Orthorhombic Ta2Nb2C3N from first principles

This crystal was derived from TaNbN2 (Pmm2; itself made from NbN by substitution) by replacing 75% of the N by C in an ordered pattern.

Structure relaxed by PBE in the program VASP. Relaxed separately: the machine-learned potential PET-OMAD-S.

Computing times, on virtual CPUs of a shared server
Method | k-points | One run
PBE (VASP) | 9×9×7 | 3.6 min on 1 CPU
PET-OMAD-S | n/a | under 1 s on 1 CPU
One run is the wall time to compute the 8-atom cell from scratch, at fixed geometry with those k-points, plus any analysis of its bands, orbitals and charges, which differs between methods.

The density of states is a broadened average over interpolated bands, and can be 20% or more from the value at the Fermi level itself. The formation energy's elemental references include diamond-cubic C.

The crystal is orthorhombic (Cmm2). Its primitive cell in POSCAR format:
Ta2Nb2C3N
1.0
2.8752 -3.0264 0
-2.8752 -3.0264 0
0 0 -5.2571
C N Nb Ta
3 1 2 2
Direct
0.2495 0.2495 0.1632
0.7505 0.7505 0.1632
0 0 0.6664
0.5 0.5 0.6744
0.2482 0.7518 0.3312
0.7518 0.2482 0.3312
0.5 0 0.8352
0 0.5 0.8352

Formation energy (eV/atom): PBE gives −0.471, PET-OMAD-S gives −0.558
Volume per atom (Å³): PBE gives 11.44, PET-OMAD-S gives 11.14
Bulk modulus (GPa): PET-OMAD-S gives 275
Density of states within 0.4 eV of E_F (states/eV per atom): PBE gives 0.65

It has no band gap in PBE, and the states at the Fermi level are mainly Nb d and Ta d.

At 0 K, PET-OMAD-S finds no imaginary vibration in a supercell of 64 atoms. Its PBE energy of mixing from TaNbN2 and TaNbC2 in the Pmm2 structure is −17 meV/atom.